Relaxed structures: GeSb4S7

Biaxial strain was applied to GeSb4S7 in the (0001) plane. Positive strain is tensile. Indices refer to the conventional cell of the ordered crystal (P-3m1). The atoms and the rest of the lattice relaxed, so that the only stress is the imposed one.

GeSb4S7 (P-3m1), -0.75% biaxial strain in the (0001) plane, relaxed in r2SCAN+rVV10 (VASP):
{"group": "P-3m1", "cell": {"a": 3.846, "c": 21.814}, "sites": [["Ge", "1a", 0, 0, 0], ["S", "1b", 0, 0, 0.5], ["S", "2c", 0, 0, 0.2205], ["S", "2d", "1/3", "2/3", 0.6501], ["S", "2d", "1/3", "2/3", 0.9299], ["Sb", "2d", "1/3", "2/3", 0.1543], ["Sb", "2d", "1/3", "2/3", 0.4165]]}

GeSb4S7 (P-3m1), -0.75% biaxial strain in the (0001) plane, relaxed in rev-vdW-DF2 (VASP):
{"group": "P-3m1", "cell": {"a": 3.867, "c": 21.633}, "sites": [["Ge", "1a", 0, 0, 0], ["S", "1b", 0, 0, 0.5], ["S", "2c", 0, 0, 0.2241], ["S", "2d", "1/3", "2/3", 0.6524], ["S", "2d", "1/3", "2/3", 0.9287], ["Sb", "2d", "1/3", "2/3", 0.1566], ["Sb", "2d", "1/3", "2/3", 0.4155]]}

GeSb4S7 (P-3m1), +0.75% biaxial strain in the (0001) plane, relaxed in r2SCAN+rVV10 (VASP):
{"group": "P-3m1", "cell": {"a": 3.904, "c": 21.51}, "sites": [["Ge", "1a", 0, 0, 0], ["S", "1b", 0, 0, 0.5], ["S", "2c", 0, 0, 0.2204], ["S", "2d", "1/3", "2/3", 0.6499], ["S", "2d", "1/3", "2/3", 0.9297], ["Sb", "2d", "1/3", "2/3", 0.1547], ["Sb", "2d", "1/3", "2/3", 0.4163]]}

GeSb4S7 (P-3m1), +0.75% biaxial strain in the (0001) plane, relaxed in rev-vdW-DF2 (VASP):
{"group": "P-3m1", "cell": {"a": 3.925, "c": 21.313}, "sites": [["Ge", "1a", 0, 0, 0], ["S", "1b", 0, 0, 0.5], ["S", "2c", 0, 0, 0.2242], ["S", "2d", "1/3", "2/3", 0.6523], ["S", "2d", "1/3", "2/3", 0.9284], ["Sb", "2d", "1/3", "2/3", 0.157], ["Sb", "2d", "1/3", "2/3", 0.4153]]}

GeSb4S7 (P-3m1), +1.5% biaxial strain in the (0001) plane, relaxed in r2SCAN+rVV10 (VASP):
{"group": "P-3m1", "cell": {"a": 3.933, "c": 21.357}, "sites": [["Ge", "1a", 0, 0, 0], ["S", "1b", 0, 0, 0.5], ["S", "2c", 0, 0, 0.2204], ["S", "2d", "1/3", "2/3", 0.6498], ["S", "2d", "1/3", "2/3", 0.9296], ["Sb", "2d", "1/3", "2/3", 0.1549], ["Sb", "2d", "1/3", "2/3", 0.4162]]}

GeSb4S7 (P-3m1), +1.5% biaxial strain in the (0001) plane, relaxed in rev-vdW-DF2 (VASP):
{"group": "P-3m1", "cell": {"a": 3.955, "c": 21.15}, "sites": [["Ge", "1a", 0, 0, 0], ["S", "1b", 0, 0, 0.5], ["S", "2c", 0, 0, 0.2243], ["S", "2d", "1/3", "2/3", 0.6523], ["S", "2d", "1/3", "2/3", 0.9283], ["Sb", "2d", "1/3", "2/3", 0.1573], ["Sb", "2d", "1/3", "2/3", 0.4152]]}

GeSb4S7 (P-3m1), +1.5% biaxial strain in the (0001) plane, other dimensions held, relaxed in r2SCAN+rVV10 (VASP):
{"group": "P-3m1", "cell": {"a": 3.933, "c": 21.663}, "sites": [["Ge", "1a", 0, 0, 0], ["S", "1b", 0, 0, 0.5], ["S", "2c", 0, 0, 0.2182], ["S", "2d", "1/3", "2/3", 0.6482], ["S", "2d", "1/3", "2/3", 0.9302], ["Sb", "2d", "1/3", "2/3", 0.1535], ["Sb", "2d", "1/3", "2/3", 0.417]]}

GeSb4S7 (P-3m1), +1.5% biaxial strain in the (0001) plane, other dimensions held, relaxed in rev-vdW-DF2 (VASP):
{"group": "P-3m1", "cell": {"a": 3.955, "c": 21.477}, "sites": [["Ge", "1a", 0, 0, 0], ["S", "1b", 0, 0, 0.5], ["S", "2c", 0, 0, 0.2219], ["S", "2d", "1/3", "2/3", 0.6506], ["S", "2d", "1/3", "2/3", 0.929], ["Sb", "2d", "1/3", "2/3", 0.1558], ["Sb", "2d", "1/3", "2/3", 0.416]]}
